Relaxed structures: TaNbN

In TaNbN, one N atom in 9 (site 2 of 2) was replaced by C or O. All runs used one cell of 27 atoms, in which the atoms and the lattice relaxed.

TaNbN (P31m), relaxed in LAK (VASP):
{"group": "P31m", "cell": {"a": 5.353, "c": 4.999}, "sites": [["N", "1a", 0, 0, 0.0017], ["N", "2b", "1/3", "2/3", 0.4966], ["Nb", "3c", 0, 0.3332, 0.7534], ["Ta", "3c", 0, 0.667, 0.2484]]}

C substituting for N (site 2 of 2) in TaNbN (P31m), 1 in 9, relaxed in PBE (VASP):
{"group": "R3m", "cell": {"a": 9.228, "c": 14.899}, "sites": [["C", "3a", 0, 0, 0.0004], ["N", "3a", 0, 0, 0.3333], ["N", "3a", 0, 0, 0.6665], ["N", "18c", 0, 0.3334, 0.5005], ["Nb", "9b", 0.1101, 0.555, 0.7493], ["Nb", "9b", 0.111, 0.5555, 0.0825], ["Nb", "9b", 0.111, 0.222, 0.7493], ["Ta", "9b", 0.2218, 0.1109, 0.2504], ["Ta", "9b", 0.222, 0.4441, 0.5837], ["Ta", "9b", 0.2222, 0.1111, 0.5839]]}

O substituting for N (site 2 of 2) in TaNbN (P31m), 1 in 9, relaxed in PBE (VASP):
{"group": "R3m", "cell": {"a": 9.197, "c": 14.967}, "sites": [["N", "3a", 0, 0, 0.3332], ["N", "3a", 0, 0, 0.6667], ["N", "18c", 0, 0.3333, 0.8338], ["Nb", "9b", 0.1082, 0.5541, 0.7497], ["Nb", "9b", 0.1109, 0.2219, 0.4157], ["Nb", "9b", 0.111, 0.2221, 0.749], ["O", "3a", 0, 0, 0.0001], ["Ta", "9b", 0.2206, 0.4412, 0.5833], ["Ta", "9b", 0.2219, 0.111, 0.5839], ["Ta", "9b", 0.2222, 0.1111, 0.2507]]}

O substituting for N (site 2 of 2) in TaNbN (P31m), 1 in 9, relaxed in LAK (VASP):
{"group": "R3m", "cell": {"a": 9.26, "c": 15.068}, "sites": [["N", "3a", 0, 0, 0.3327], ["N", "3a", 0, 0, 0.6662], ["N", "18c", 0, 0.3332, 0.8345], ["Nb", "9b", 0.1074, 0.5537, 0.7494], ["Nb", "9b", 0.111, 0.5555, 0.4153], ["Nb", "9b", 0.1111, 0.2222, 0.4153], ["O", "3a", 0, 0, 0.9995], ["Ta", "9b", 0.2203, 0.4406, 0.5833], ["Ta", "9b", 0.222, 0.111, 0.584], ["Ta", "9b", 0.2222, 0.1111, 0.2508]]}
